Relaxed structures: MnFe4Pt3

Biaxial strain was applied to MnFe4Pt3 in the (001) plane. Positive strain is tensile. Indices refer to the conventional cell of the ordered crystal (Pm). The atoms and the rest of the lattice relaxed, so that the only stress is the imposed one.

MnFe4Pt3 (Pm), spin-polarized, relaxed in r2SCAN:
{"group": "Pm", "cell": {"a": 2.759, "b": 8.738, "c": 4.554, "beta": 90.6}, "sites": [["Fe", "1a", 0.0382, 0, 0.6332], ["Fe", "1b", 0.4991, 0.5, 0.8768], ["Fe", "2c", 0.4883, 0.2438, 0.4947], ["Mn", "1a", 0.5001, 0, 0.1409], ["Pt", "1b", 0.0009, 0.5, 0.3818], ["Pt", "2c", 0.9926, 0.2461, 0.9889]]}

MnFe4Pt3 (Pm), -2% biaxial strain in the (001) plane, spin-polarized, relaxed in PBEsol:
{"group": "Pm", "cell": {"a": 2.6, "b": 8.302, "c": 4.557, "beta": 90.01}, "sites": [["Fe", "1a", 0.9999, 0, 0.3561], ["Fe", "1b", 0.5, 0.5, 0.1604], ["Fe", "2c", 0.5, 0.2327, 0.502], ["Mn", "1a", 0.5, 0, 0.815], ["Pt", "1b", 0, 0.5, 0.6439], ["Pt", "2c", 0, 0.2414, 0.0103]]}

MnFe4Pt3 (Pm), -1% biaxial strain in the (001) plane, spin-polarized, relaxed in PBEsol:
{"group": "Pm", "cell": {"a": 2.627, "b": 8.387, "c": 4.523, "beta": 90.09}, "sites": [["Fe", "1a", 0.9971, 0, 0.3574], ["Fe", "1b", 0.5001, 0.5, 0.156], ["Fe", "2c", 0.5006, 0.2322, 0.5025], ["Mn", "1a", 0.5005, 0, 0.8211], ["Pt", "1b", 0.9998, 0.5, 0.641], ["Pt", "2c", 0.0006, 0.2418, 0.0098]]}

MnFe4Pt3 (Pm), +1% biaxial strain in the (001) plane, spin-polarized, relaxed in PBEsol:
{"group": "Pm", "cell": {"a": 2.68, "b": 8.556, "c": 4.463, "beta": 90.24}, "sites": [["Fe", "1a", 0.9872, 0, 0.3599], ["Fe", "1b", 0.4997, 0.5, 0.148], ["Fe", "2c", 0.5028, 0.2321, 0.5031], ["Mn", "1a", 0.5041, 0, 0.833], ["Pt", "1b", 0.998, 0.5, 0.6354], ["Pt", "2c", 0.0027, 0.2427, 0.0087]]}

MnFe4Pt3 (Pm), +1% biaxial strain in the (001) plane, spin-polarized, relaxed in r2SCAN:
{"group": "Pm", "cell": {"a": 4.517, "b": 8.824, "c": 5.572, "beta": 90.45}, "sites": [["Fe", "1a", 0.6231, 0, 0.0193], ["Fe", "1a", 0.6233, 0, 0.5193], ["Fe", "1b", 0.885, 0.5, 0.25], ["Fe", "1b", 0.885, 0.5, 0.7503], ["Fe", "2c", 0.496, 0.244, 0.2437], ["Fe", "2c", 0.496, 0.2439, 0.7439], ["Mn", "1a", 0.1294, 0, 0.2498], ["Mn", "1a", 0.1294, 0, 0.7494], ["Pt", "1b", 0.3887, 0.5, 0.0009], ["Pt", "1b", 0.3888, 0.5, 0.5009], ["Pt", "2c", 0.9908, 0.2464, 0.4962], ["Pt", "2c", 0.9909, 0.2463, 0.9962]]}

MnFe4Pt3 (Pm), +2% biaxial strain in the (001) plane, spin-polarized, relaxed in PBEsol:
{"group": "Pm", "cell": {"a": 2.706, "b": 8.641, "c": 4.436, "beta": 90.22}, "sites": [["Fe", "1a", 0.9838, 0, 0.3618], ["Fe", "1b", 0.4987, 0.5, 0.144], ["Fe", "2c", 0.5039, 0.2324, 0.503], ["Mn", "1a", 0.5062, 0, 0.8395], ["Pt", "1b", 0.9966, 0.5, 0.6325], ["Pt", "2c", 0.0035, 0.2431, 0.008]]}

MnFe4Pt3 (Pm), +2% biaxial strain in the (001) plane, spin-polarized, relaxed in r2SCAN (doubtful: the cells may differ in a second way, such as a distortion that only some of them made, so their differences needn't come from the stated change):
{"group": "Pm", "cell": {"a": 4.464, "b": 8.911, "c": 5.627, "beta": 90.02}, "sites": [["Fe", "1a", 0.601, 0, 0.019], ["Fe", "1a", 0.6022, 0, 0.523], ["Fe", "1b", 0.8963, 0.5, 0.25], ["Fe", "1b", 0.8965, 0.5, 0.7505], ["Fe", "2c", 0.5011, 0.2431, 0.2438], ["Fe", "2c", 0.5023, 0.2433, 0.7431], ["Mn", "1a", 0.1007, 0, 0.2502], ["Mn", "1a", 0.1085, 0, 0.7472], ["Pt", "1b", 0.3998, 0.5, 0.0008], ["Pt", "1b", 0.4001, 0.5, 0.5006], ["Pt", "2c", 0.9966, 0.2469, 0.9962], ["Pt", "2c", 0.9974, 0.2477, 0.4962]]}

MnFe4Pt3 (Pm), +2% biaxial strain in the (001) plane, other dimensions held, spin-polarized, relaxed in PBEsol:
{"group": "Pm", "cell": {"a": 2.706, "b": 8.641, "c": 4.492, "beta": 90.19}, "sites": [["Fe", "1a", 0.0172, 0, 0.64], ["Fe", "1b", 0.5013, 0.5, 0.8537], ["Fe", "2c", 0.4961, 0.2329, 0.4969], ["Mn", "1a", 0.4927, 0, 0.1634], ["Pt", "1b", 0.0045, 0.5, 0.3661], ["Pt", "2c", 0.9961, 0.2432, 0.9916]]}

MnFe4Pt3 (Pm), +2% biaxial strain in the (001) plane, other dimensions held, spin-polarized, relaxed in r2SCAN:
{"group": "Pm", "cell": {"a": 2.814, "b": 8.911, "c": 4.553, "beta": 90.59}, "sites": [["Fe", "1a", 0.9577, 0, 0.3765], ["Fe", "1b", 0.4999, 0.5, 0.1127], ["Fe", "2c", 0.514, 0.2453, 0.5046], ["Mn", "1a", 0.4993, 0, 0.8716], ["Pt", "1b", 0.9991, 0.5, 0.6106], ["Pt", "2c", 0.008, 0.2463, 0.0097]]}
